Relaxed structures: ZnSiSb2

In ZnSiSb2, every Zn atom was replaced by Mg, Cu or Cd. Each began in the structure of ZnSiSb2, and the atoms and the lattice relaxed within its symmetry.

ZnSiSb2 (P4/mmm), unstable to distortion according to a learned potential, relaxed in PBEsol (VASP):
{"group": "P4/mmm", "cell": {"a": 3.534, "c": 6.685}, "sites": [["Sb", "2h", 0.5, 0.5, 0.2401], ["Si", "1a", 0, 0, 0], ["Zn", "1b", 0, 0, 0.5]]}

CdSiSb2 (P4/mmm), held on the lattice of ZnSiSb2, relaxed in PBEsol (VASP):
{"group": "P4/mmm", "cell": {"a": 3.531, "c": 6.696}, "sites": [["Cd", "1b", 0, 0, 0.5], ["Sb", "2h", 0.5, 0.5, 0.229], ["Si", "1a", 0, 0, 0]]}
